Relaxed structures: FePtNi6

In FePtNi6, one Pt atom in 4 was replaced by Co, Ag or Au. All runs used one cell of 32 atoms, in which the atoms and the lattice relaxed.

Co substituting for Pt in FePtNi6 (Fm-3m), 1 in 4, spin-polarized, relaxed in PBEsol (VASP):
{"group": "Pm-3m", "cell": {"a": 7.061}, "sites": [["Co", "1a", 0, 0, 0], ["Fe", "1b", 0.5, 0.5, 0.5], ["Fe", "3d", 0, 0, 0.5], ["Ni", "12i", 0, 0.2451, 0.2451], ["Ni", "12j", 0.249, 0.249, 0.5], ["Pt", "3c", 0, 0.5, 0.5]]}

Ag substituting for Pt in FePtNi6 (Fm-3m), 1 in 4, spin-polarized, relaxed in PBEsol (VASP):
{"group": "Pm-3m", "cell": {"a": 7.103}, "sites": [["Ag", "1a", 0, 0, 0], ["Fe", "1b", 0.5, 0.5, 0.5], ["Fe", "3d", 0, 0, 0.5], ["Ni", "12i", 0, 0.2519, 0.2519], ["Ni", "12j", 0.25, 0.25, 0.5], ["Pt", "3c", 0, 0.5, 0.5]]}

Au substituting for Pt in FePtNi6 (Fm-3m), 1 in 4, spin-polarized, relaxed in PBEsol (VASP):
{"group": "Pm-3m", "cell": {"a": 7.108}, "sites": [["Au", "1a", 0, 0, 0], ["Fe", "1b", 0.5, 0.5, 0.5], ["Fe", "3d", 0, 0, 0.5], ["Ni", "12i", 0, 0.2522, 0.2522], ["Ni", "12j", 0.2502, 0.2502, 0.5], ["Pt", "3c", 0, 0.5, 0.5]]}
